Relaxed structures: Cr2WO6

One point defect at a time was put into Cr2WO6: Cr vacancy; W-on-Cr antisite. The perfect cell has 36 atoms. Its lattice was held, and the atoms relaxed.

Cr2WO6 (P42/mnm), spin-polarized, not the ground state, relaxed in r2SCAN:
{"group": "P4_2/mnm", "cell": {"a": 4.578, "c": 8.886}, "sites": [["Cr", "4e", 0, 0, 0.3341], ["O", "4f", 0.1997, 0.8003, 0.5], ["O", "8j", 0.1959, 0.8041, 0.1602], ["W", "2a", 0, 0, 0]]}

A neutral Cr vacancy in Cr2WO6 (P42/mnm), 36-atom cell, spin-polarized, not the ground state, relaxed in r2SCAN:
35
Lattice="-4.5783 4.5783 0 -4.5783 -4.5783 0 4.5783 0 8.8864" pbc="T T T"
W 0 0 0.157
O -0.957 0.957 1.31
O -3.621 3.621 1.31
O -3.688 -0.891 1.426
O -5.469 0.891 1.426
Cr -2.289 2.289 1.424
Cr -2.289 -2.289 1.457
O -3.172 -3.172 2.994
O -5.968 -1.39 2.998
O -1.406 -1.406 2.994
Cr -4.578 0 2.992
O -3.188 1.39 2.998
W -2.289 -2.289 4.281
W -2.289 2.289 4.412
O -3.674 -0.904 4.474
O -5.483 0.904 4.474
O 0.994 -0.994 4.679
O -0.994 0.994 4.679
O -1.382 -1.382 5.906
Cr 0 0 5.874
O -3.225 1.353 5.938
O 1.382 1.382 5.906
O -1.353 3.225 5.938
Cr -4.578 0 5.987
Cr -2.289 -2.289 7.336
O -0.896 -3.682 7.413
O -3.682 -0.896 7.413
Cr -2.289 2.289 7.386
O 0.903 -0.903 7.463
O -0.903 0.903 7.463
O -1.378 -1.378 8.842
O 1.378 1.378 8.842
W 0 0 8.863
O -3.193 1.385 8.858
O -1.385 3.193 8.858

A neutral Cr vacancy in Cr2WO6 (P42/mnm), 36-atom cell, spin-polarized, not the ground state, relaxed in PBEsol:
35
Lattice="-4.5628 4.5628 0 -4.5628 -4.5628 0 4.5628 0 8.7979" pbc="T T T"
W 0 0 0.143
O -0.967 0.967 1.301
O -3.596 3.596 1.301
O -3.663 -0.899 1.42
O -5.462 0.899 1.42
Cr -2.281 2.281 1.428
Cr -2.281 -2.281 1.462
O -3.166 -3.166 2.948
O -1.397 -1.397 2.948
Cr -4.563 0 2.949
O -5.942 -1.379 2.955
O -3.184 1.379 2.955
W -2.281 -2.281 4.258
O -3.673 -0.89 4.415
O -5.453 0.89 4.415
W -2.281 2.281 4.393
O 0.979 -0.979 4.641
O -0.979 0.979 4.641
O -1.378 -1.378 5.84
Cr 0 0 5.817
O 1.378 1.378 5.84
Cr -4.563 0 5.921
O -3.219 1.344 5.882
O -1.344 3.219 5.882
O -0.894 -3.669 7.339
Cr -2.281 -2.281 7.272
O -3.669 -0.894 7.339
Cr -2.281 2.281 7.306
O 0.911 -0.911 7.377
O -0.911 0.911 7.377
O -1.379 -1.379 8.761
W 0 0 8.773
O -3.172 1.391 8.773
O 1.379 1.379 8.761
O -1.391 3.172 8.773

A neutral W-on-Cr antisite in Cr2WO6 (P42/mnm), 36-atom cell, spin-polarized, not the ground state, relaxed in r2SCAN:
36
Lattice="-4.5783 4.5783 0 -4.5783 -4.5783 0 4.5783 0 8.8864" pbc="T T T"
O -5.947 -1.369 0.008
W -4.578 0 0.001
W 0 0 0.032
O -3.21 1.369 0.008
O -3.212 -3.212 0.05
O -1.366 -1.366 0.05
O -3.68 -0.899 1.439
O -5.477 0.899 1.439
O -0.99 0.99 1.45
O -3.589 3.589 1.45
Cr -2.289 -2.289 1.488
Cr -2.289 2.289 1.471
W 0 0 2.773
O -3.235 -3.235 2.988
O -5.967 -1.388 3.029
O -1.343 -1.343 2.988
Cr -4.578 0 2.96
O -3.19 1.388 3.029
O -3.637 -0.941 4.402
O 0.902 -0.902 4.397
O -5.519 0.941 4.402
O -0.902 0.902 4.397
W -2.289 2.289 4.441
W -2.289 -2.289 4.541
O -1.375 -1.375 5.924
Cr -4.578 0 5.933
Cr 0 0 5.921
O -3.18 1.399 5.866
O 1.375 1.375 5.924
O -1.399 3.18 5.866
O -0.884 -3.695 7.424
Cr -2.289 -2.289 7.425
O -3.695 -0.884 7.424
Cr -2.289 2.289 7.428
O 0.899 -0.899 7.464
O -0.899 0.899 7.464

A neutral W-on-Cr antisite in Cr2WO6 (P42/mnm), 36-atom cell, spin-polarized, not the ground state, relaxed in PBEsol:
36
Lattice="-4.5628 4.5628 0 -4.5628 -4.5628 0 4.5628 0 8.7979" pbc="T T T"
O -3.193 -3.193 0.042
O -1.37 -1.37 0.042
W -4.563 0 0
W 0 0 0.043
O -3.66 -0.903 1.433
O -5.466 0.903 1.433
O -0.994 0.994 1.447
O -3.569 3.569 1.447
Cr -2.281 -2.281 1.476
Cr -2.281 2.281 1.45
W 0 0 2.767
Cr -4.563 0 2.929
O -3.207 -3.207 2.966
O -5.937 -1.375 2.979
O -1.356 -1.356 2.966
O -3.188 1.375 2.979
O -3.635 -0.928 4.371
O 0.892 -0.892 4.368
O -5.491 0.928 4.371
O -0.892 0.892 4.368
W -2.281 2.281 4.393
W -2.281 -2.281 4.517
O -3.182 1.381 5.815
O -1.381 3.182 5.815
O -1.345 -1.345 5.857
Cr -4.563 0 5.884
Cr 0 0 5.881
O 1.345 1.345 5.857
O -0.892 -3.671 7.342
Cr -2.281 -2.281 7.315
O -3.671 -0.892 7.342
Cr -2.281 2.281 7.338
O 0.907 -0.907 7.378
O -0.907 0.907 7.378
O -1.377 -1.377 8.786
O 1.377 1.377 8.786
